TiMoAl2 (Imm2)

The starting structure is a calculated one from the Alexandria database (agm003628318).

We optimised the atoms and lattice with plane-wave r2SCAN in our DFT code, keeping the symmetry. For comparison we relaxed it with the hybrid HSE06 (our DFT code).

Computing times, on virtual CPUs of a shared Intel Xeon server
Method | k-points | One run
r2SCAN (our DFT code) | 11×11×11 | 94 s on 1 CPU
r2SCAN (VASP) | 11×11×11 | not given
r2SCAN+D3(BJ)-ATM (our DFT code) | 11×11×11 | 55 s on 1 CPU
HSE06 (our DFT code) | 9×9×9 | 73 s on 4 CPUs
PBEsol+DMFT (w2dynamics) | 12×12×12 | not given
One run is the wall time to compute the 4-atom cell from scratch, at fixed geometry with those k-points, plus any analysis of its bands, orbitals and charges, which differs between methods. DMFT's k-points and times are for primitive cells, which can have fewer atoms, and one run covers its bands and all the iterations of its loop.

The plasma energy is the unscreened one, from the bands' slopes on the Fermi surface, which was sampled on a fine grid of its own, and not on the k-mesh. It is not the plasmon's energy, which is shifted by transitions between bands. Among metals that have been measured, Drude fits to optical data mostly come within 10% of such values for simple and noble metals. They are up to about 40% lower for transition metals and their compounds, and lower still for strongly correlated ones. The mean over directions is a root mean square. The product ρλ of resistivity and mean free path follows from the Fermi surface alone, which was sampled on a fine grid of its own, and not on the k-mesh. It assumes one mean free path λ for all electrons, and gives neither ρ nor λ by itself. The smaller it is, the less resistivity a thin film's or wire's surfaces add. As a guide to real films it is rough: among metals that have been measured, fits to resistivity against thickness match it for some, and are larger for most, at times tenfold. The mean over directions is a harmonic one. HSE06 tends to make a metal's bands too wide and its moments too large, so a GGA is often nearer to measurement.

The crystal is orthorhombic (Imm2). Its primitive cell in extended XYZ format, in Å:
4
Lattice="-3.5072 0 0 0 4.187 0 1.7536 -2.0935 -4.2233" pbc="T T T"
Al 0 0 -4.157
Al 0 2.094 -2.035
Ti 0 0 -0.002
Mo -1.754 0 -2.04

At 0 K, PBEsol in our DFT code finds an imaginary vibration in a supercell of 256 atoms, which may only come from too few k-points.

Property | Method and value
Formation energy (eV/atom) | r2SCAN gives −0.303, HSE06 gives −0.300
Volume per atom (Å³) | r2SCAN gives 15.50, HSE06 gives 15.41
Drude plasma energy (mean over directions), in eV | r2SCAN gives 3.32
Resistivity times mean free path, ρλ (mean over directions), in 10⁻¹⁶ Ω m² | r2SCAN gives 17.1

It has no band gap in r2SCAN, and the states at the Fermi level are mainly Mo d and Ti d. It has none in HSE06 either. The force field EAM has no result, as it relaxes the crystal to another structure. Dynamical mean-field theory (PBEsol+DMFT in w2dynamics; U = 3.2 eV and J = 0.53 eV on Mo d; U = 3.7 eV and J = 0.57 eV on Ti d) describes the paramagnet at 600 K. Such results depend on U and J. The paramagnet is a Fermi liquid. It has a mass enhancement of 1.2 and no large unscreened d moment.